Computed properties of Ca2AuP (R3m)

This crystal was modelled from Ba2AuP (R3m) by replacing Ba by Ca.

The geometry is from r2SCAN (VASP, 520 eV cutoff) under symmetry constraints. Single-point runs followed with the hybrid HSE06 (VASP).

Computing times, on virtual CPUs of a shared Intel Xeon server
Method | k-points | One run
r2SCAN (VASP) | 7×7×7 | not given
rSCAN (GPAW) | 7×7×7 | 11 min on 2 CPUs
TASK (GPAW) | 7×7×7 | 5.7 min on 2 CPUs
PBE0 (Quantum ESPRESSO) | 4×4×4 | not given
HSE06 (VASP) | 4×4×4 | not given
One run is the wall time to compute the 4-atom cell from scratch, at fixed geometry with those k-points, plus any analysis of its bands, orbitals and charges, which differs between methods.

The formation energy's elemental references include orthorhombic P. A mobility here is the drift mobility that phonons alone allow, with no impurities, defects or alloy disorder; a Hall mobility can be 0.6 to 2 times that. It is from the Boltzmann equation at the r2SCAN geometry, with bands fitted to a separate HSE06 run and spin–orbit coupling added. The phonons and couplings are PBEsol's, as the program for them takes no meta-GGA. The phonons are adjusted to match the speeds of sound and zone-centre vibrations of r2SCAN (VASP), and PBEsol's permittivity is lowered by a rule tuned to measured ones. In tests with r2SCAN the mobility was 0.7 to 1.2 times the highest measured one for the purest crystals (Si, Ge, GaAs and InP). Across 33 crystals this ratio was typically 1.3, as it was with PBEsol, and between 0.8 and 5 in four cases out of five. A change of under about 10% can be numerical. For holes, two kinds of valley lie so close in energy that HSE06's usual error could change the mobility greatly.

The crystal is trigonal, R3m (No. 160, hexagonal axes), with a = 4.217 Å, c = 21.096 Å. Its sites are P 3a (0, 0, 0.5944); Ca 3a (0, 0, 0.9974), 3a (0, 0, 0.1937); Au 3a (0, 0, 0.4296).

Method | Band gap (eV) | Formation energy (eV/atom) | Volume per atom (Å³) | Electron mobility at 300 K (mean over directions), in cm²/(V s)
r2SCAN | 0.51 | −1.007 | 27.07 | 149
HSE06 | 0.76 | n/a | n/a | n/a

In r2SCAN the gap is indirect; the conduction edge is mainly Au p and Ca d. PBE0 typically makes a semiconductor's gap 0.5 eV too wide. The hybrid PBE0 in the program Quantum ESPRESSO disagrees on the band gap, giving 1.32 eV. PBEsol in the program Quantum ESPRESSO disagrees on the band gap, giving 0.26 eV.

At 0 K, r2SCAN finds no imaginary vibration at the zone centre, though the machine-learned potential PET-OMAD-S finds a vibration that is very soft or unstable.